Relaxed structures: Ni7Cu2

Films of Ni7Cu2 with (10-10) faces were cut to different thicknesses. Each has the bulk's composition, and bare surfaces. The in-plane lattice was held at the bulk's, and all atoms relaxed.

The (10-10) surface of Ni7Cu2 (P-62m), 5.9 Å film, spin-polarized, relaxed in PBEsol:
9
Lattice="6.7662 0 0 0 2.419 0 0 0 17.1835" pbc="T T F"
Ni 2.204 0 6.611
Cu 0.008 1.21 6.573
Ni 4.374 1.21 6.823
Ni 3.401 0 8.592
Ni 5.817 0 8.592
Ni 1.29 1.21 8.592
Ni 4.374 1.21 10.361
Ni 2.204 0 10.573
Cu 0.008 1.21 10.611

The (10-10) surface of Ni7Cu2 (P-62m), 5.9 Å film, spin-polarized, relaxed in r2SCAN:
9
Lattice="6.8147 0 0 0 2.4218 0 0 0 17.1835" pbc="T T F"
Ni 2.241 0 6.578
Cu 0.011 1.211 6.569
Ni 4.4 1.211 6.808
Ni 3.415 0 8.592
Ni 5.844 0 8.592
Ni 1.289 1.211 8.592
Ni 4.4 1.211 10.375
Ni 2.241 0 10.605
Cu 0.011 1.211 10.614

The (10-10) surface of Ni7Cu2 (P-62m), 11.7 Å film, spin-polarized, relaxed in PBEsol:
18
Lattice="6.7662 0 0 0 2.419 0 0 0 23.0452" pbc="T T F"
Cu 0.027 1.21 6.55
Ni 2.225 0 6.619
Ni 4.369 1.21 6.846
Ni 5.81 0 8.52
Ni 3.389 0 8.642
Ni 1.311 1.21 8.581
Ni 4.41 1.21 10.392
Cu 6.749 1.21 10.527
Ni 2.157 0 10.692
Ni 5.54 0 12.353
Cu 3.366 1.21 12.518
Ni 1.027 1.21 12.653
Ni 0.006 0 14.403
Ni 2.427 0 14.525
Ni 4.694 1.21 14.464
Ni 0.986 1.21 16.199
Ni 5.608 0 16.427
Cu 3.41 1.21 16.496

The (10-10) surface of Ni7Cu2 (P-62m), 11.7 Å film, spin-polarized, relaxed in r2SCAN:
18
Lattice="6.8147 0 0 0 2.4218 0 0 0 23.0452" pbc="T T F"
Cu 0.033 1.211 6.54
Ni 2.258 0 6.57
Ni 4.406 1.211 6.806
Ni 5.839 0 8.517
Ni 3.401 0 8.603
Ni 1.319 1.211 8.569
Ni 4.436 1.211 10.374
Cu 6.796 1.211 10.526
Ni 2.177 0 10.681
Ni 5.585 0 12.365
Cu 3.389 1.211 12.519
Ni 1.029 1.211 12.671
Ni 6.809 0 14.442
Ni 2.432 0 14.528
Ni 4.727 1.211 14.476
Ni 0.998 1.211 16.239
Ni 5.665 0 16.475
Cu 3.441 1.211 16.506

The (10-10) surface of Ni7Cu2 (P-62m), 17.6 Å film, spin-polarized, relaxed in PBEsol:
27
Lattice="6.7662 0 0 0 2.419 0 0 0 28.9069" pbc="T T F"
Ni 2.228 0 6.621
Cu 0.031 1.21 6.55
Ni 4.373 1.21 6.849
Ni 5.815 0 8.52
Ni 3.392 0 8.644
Ni 1.313 1.21 8.582
Ni 4.419 1.21 10.389
Cu 6.755 1.21 10.529
Ni 2.159 0 10.691
Ni 5.555 0 12.36
Cu 3.375 1.21 12.503
Ni 1.016 1.21 12.668
Ni 2.403 0 14.453
Ni 6.759 0 14.453
Ni 4.706 1.21 14.453
Ni 1.016 1.21 16.239
Cu 3.375 1.21 16.404
Ni 5.555 0 16.547
Ni 2.159 0 18.216
Cu 6.755 1.21 18.378
Ni 4.419 1.21 18.518
Ni 3.392 0 20.262
Ni 1.313 1.21 20.325
Ni 5.815 0 20.387
Ni 4.373 1.21 22.058
Ni 2.228 0 22.286
Cu 0.031 1.21 22.357

The (10-10) surface of Ni7Cu2 (P-62m), 17.6 Å film, spin-polarized, relaxed in r2SCAN:
27
Lattice="6.8147 0 0 0 2.4218 0 0 0 28.9069" pbc="T T F"
Ni 2.259 0 6.549
Cu 0.033 1.211 6.515
Ni 4.403 1.211 6.786
Ni 5.843 0 8.495
Ni 1.318 1.211 8.546
Ni 3.403 0 8.585
Ni 4.442 1.211 10.35
Cu 6.799 1.211 10.506
Ni 2.18 0 10.659
Ni 5.602 0 12.354
Cu 3.404 1.211 12.489
Ni 1.026 1.211 12.657
Ni 0.001 0 14.453
Ni 2.418 0 14.453
Ni 4.75 1.211 14.453
Ni 1.026 1.211 16.25
Cu 3.404 1.211 16.418
Ni 5.602 0 16.553
Ni 2.18 0 18.248
Cu 6.799 1.211 18.401
Ni 4.442 1.211 18.557
Ni 3.403 0 20.322
Ni 5.843 0 20.412
Ni 1.318 1.211 20.361
Ni 4.403 1.211 22.121
Ni 2.259 0 22.358
Cu 0.033 1.211 22.392
